Computed properties of PdGeTe3 (C2/m)

PdGeTe3 was built from PdGeS3 (C2/m) by replacing S by Te.

r2SCAN+rVV10: meta-GGA DFT (VASP), gave the structure
HSE06: hybrid DFT (VASP), at the r2SCAN+rVV10 geometry
rev-vdW-DF2: plane-wave DFT (VASP), relaxed for itself
MVS: meta-GGA DFT (VASP), at the r2SCAN+rVV10 geometry

Computing times, on virtual CPUs of a shared Intel Xeon server
Method | k-points | One run
r2SCAN+rVV10 (VASP) | 6×6×3 | 4.2 min on 6 CPUs
rev-vdW-DF2 (VASP) | 6×6×3 | 3.3 min on 2 CPUs
SCAN (VASP) | 6×6×3 | 9.4 min on 2 CPUs
MVS (VASP) | 6×6×3 | 5.9 min on 2 CPUs
ωB97X (VASP) | 3×3×1 | 6.5 min on 2 CPUs
HSE06 (VASP) | 3×3×1 | 7 min on 2 CPUs
One run is the wall time to compute the 10-atom cell from scratch, at fixed geometry with those k-points, plus any analysis of its bands, orbitals and charges, which differs between methods.

A machine-learned potential finds that this structure, once disturbed, distorts and gains at least 7 meV per atom. Spin-orbit coupling is left out of the properties listed below, though the crystal holds Te. Optical values are for the mean permittivity over polarisations, from direct transitions, broadened by 0.1 eV or more, and lack excitons, local fields and phonons. They have a k-mesh of their own (8×8×4), which can leave them a few per cent off. For HSE06 they come from the transitions of r2SCAN+rVV10, all moved by the difference between the direct gaps, which can jump by a few tenths of an eV where that gap changes its k-point or its bands. The onset of absorption is not the band gap. In tests on known crystals, it was typically 23% too low in PBEsol and 8% too low in r2SCAN, but 9% too high with the hybrid HSE06. MVS is the meta-GGA “made very simple”, a forerunner of SCAN.

The crystal is monoclinic, C2/m (No. 12), with a = 15.901 Å, b = 3.945 Å, c = 9.967 Å, β = 104.5°. Its sites are Te 4i (0.8676, 0, 0.021), 4i (0.3104, 0, 0.365), 4i (0.5798, 0, 0.291); Ge 4i (0.4115, 0, 0.194); Pd 4i (0.1201, 0, 0.468). Ge has 4 Te at 2.60 to 2.61 Å.

Band gap (eV): r2SCAN+rVV10 gives 0.25, HSE06 gives 0.66, rev-vdW-DF2 gives 0.00, MVS gives 0.71
Formation energy (eV/atom): r2SCAN+rVV10 gives −0.157, rev-vdW-DF2 gives −0.102
Volume per atom (Å³): r2SCAN+rVV10 gives 30.27, rev-vdW-DF2 gives 29.93
Onset of strong absorption (10 per μm), in eV: r2SCAN+rVV10 gives 1.33, HSE06 gives 1.55, MVS gives 1.54
Reflectance at 589 nm (%): r2SCAN+rVV10 gives 47.7, HSE06 gives 46.3, rev-vdW-DF2 gives 48.3, MVS gives 45.5
Refractive index at 589 nm: r2SCAN+rVV10 gives 3.61, HSE06 gives 4.49, rev-vdW-DF2 gives 3.15, MVS gives 3.86

The r2SCAN+rVV10 gap is so narrow that the bands may be crossed or inverted.